Tetragonal MnFePd2Ni4 from first principles

The starting structure is that of Ni3Fe (Pm-3m), with 1/2 of the Fe replaced by Mn and 1/3 of the Ni replaced by Pd in one ordered arrangement.

Quantum ESPRESSO relaxed the cell in PBEsol, with GBRV 1.5 ultrasoft PBEsol pseudopotentials, cutoffs of 45 Ry for the orbitals and 360 Ry for the density, and Gaussian smearing of 0.1 eV. A copy was also relaxed with the machine-learned potential PET-OMat-S.

Computing times, on virtual CPUs of a shared Intel Xeon server
Method | k-points | One run
PBEsol (Quantum ESPRESSO) | 10×10×5 | 4.4 min on 8 CPUs
PET-OMat-S | n/a | under 1 s on 1 CPU
One run is the wall time to compute the 8-atom cell from scratch, at fixed geometry with those k-points, plus any analysis of its bands, orbitals and charges, which differs between methods.

The formation energy's elemental references include antiferromagnetic fcc Mn. The spins were started parallel, and another order may lie lower. The k-mesh alone can make changes of about 3% in the density of states, so its trend here is hardly resolved.

Property | Method and value
Formation energy (eV/atom) | PBEsol gives −0.082, PET-OMat-S gives −0.101
Spin moment per atom (μB) | PBEsol gives 1.23
Volume per atom (Å³) | PBEsol gives 11.94, PET-OMat-S gives 12.45
Bulk modulus (GPa) | PET-OMat-S gives 168

It has no band gap in PBEsol, and the states at the Fermi level are mainly Ni d.

At 0 K, PET-OMat-S finds no imaginary vibration in a supercell of 32 atoms.

The crystal is tetragonal (P4/mmm). Its primitive cell in JSON:
{"lattice_angstrom": [[-3.6412, 0.0, 0.0], [0.0, -3.6412, 0.0], [0.0, 0.0, 7.2058]], "species": ["Mn", "Fe", "Ni", "Ni", "Ni", "Ni", "Pd", "Pd"], "fractional": [[0.0, 0.0, 0.5], [0.0, 0.0, 0.0], [0.0, 0.5, 0.754], [0.5, 0.0, 0.754], [0.0, 0.5, 0.246], [0.5, 0.0, 0.246], [0.5, 0.5, 0.0], [0.5, 0.5, 0.5]]}